Relaxed structures: HfTi2Ta3N6

In HfTi2Ta3N6, every Ti atom was replaced by Cr, Zr or W. Each began in the structure of HfTi2Ta3N6, and the atoms and the lattice relaxed within its symmetry.

HfCr2Ta3N6 (Pmm2), held on the lattice of HfTi2Ta3N6, spin-polarized, relaxed in PBE:
{"group": "Pmm2", "cell": {"a": 3.104, "b": 4.378, "c": 9.349}, "sites": [["Cr", "1a", 0, 0, 0.3443], ["Cr", "1a", 0, 0, 0.6596], ["Hf", "1d", 0.5, 0.5, 0.8257], ["N", "1b", 0, 0.5, 0.3296], ["N", "1b", 0, 0.5, 0.6593], ["N", "1b", 0, 0.5, 0.9963], ["N", "1c", 0.5, 0, 0.1846], ["N", "1c", 0.5, 0, 0.5007], ["N", "1c", 0.5, 0, 0.8311], ["Ta", "1a", 0, 0, 0.0106], ["Ta", "1d", 0.5, 0.5, 0.1625], ["Ta", "1d", 0.5, 0.5, 0.4957]]}
